Relaxed structures: BaO2

The crystal structure of BaO2 was changed from I4/mmm to anatase, fluorite or rutile. The composition was held, and the atoms and the lattice relaxed within each structure's symmetry.

BaO2 (I4/mmm), relaxed in LDA (our DFT code):
{"group": "I4/mmm", "cell": {"a": 3.734, "c": 6.64}, "sites": [["Ba", "2a", 0, 0, 0], ["O", "4e", 0, 0, 0.3907]]}

BaO2 (I4/mmm), relaxed in optPBE-vdW (VASP):
{"group": "I4/mmm", "cell": {"a": 3.835, "c": 6.941}, "sites": [["Ba", "2a", 0, 0, 0], ["O", "4e", 0, 0, 0.3907]]}

BaO2 (I41/amd), unstable to distortion according to a learned potential, relaxed in PBEsol (VASP):
{"group": "I4_1/amd", "origin": 2, "cell": {"a": 4.519, "c": 13.957}, "sites": [["Ba", "4a", 0, 0.25, 0.875], ["O", "8e", 0, 0.25, 0.0422]]}

BaO2 (I41/amd), unstable to distortion according to a learned potential, relaxed in LDA (our DFT code):
{"group": "I4_1/amd", "origin": 2, "cell": {"a": 4.44, "c": 13.793}, "sites": [["Ba", "4a", 0, 0.25, 0.875], ["O", "8e", 0, 0.25, 0.042]]}

BaO2 (Fm-3m), unstable to distortion according to a learned potential, relaxed in PBEsol (VASP):
{"group": "Fm-3m", "cell": {"a": 6.065}, "sites": [["Ba", "4a", 0, 0, 0], ["O", "8c", 0.25, 0.25, 0.25]]}

BaO2 (Fm-3m), unstable to distortion according to a learned potential, relaxed in LDA (our DFT code):
{"group": "Fm-3m", "cell": {"a": 5.967}, "sites": [["Ba", "4a", 0, 0, 0], ["O", "8c", 0.25, 0.25, 0.25]]}

BaO2 (Fm-3m), unstable to distortion according to a learned potential, relaxed in optPBE-vdW (VASP):
{"group": "Fm-3m", "cell": {"a": 6.237}, "sites": [["Ba", "4a", 0, 0, 0], ["O", "8c", 0.25, 0.25, 0.25]]}

BaO2 (Fm-3m), unstable to distortion according to a learned potential, relaxed in r2SCAN (our DFT code):
{"group": "Fm-3m", "cell": {"a": 6.174}, "sites": [["Ba", "4a", 0, 0, 0], ["O", "8c", 0.25, 0.25, 0.25]]}
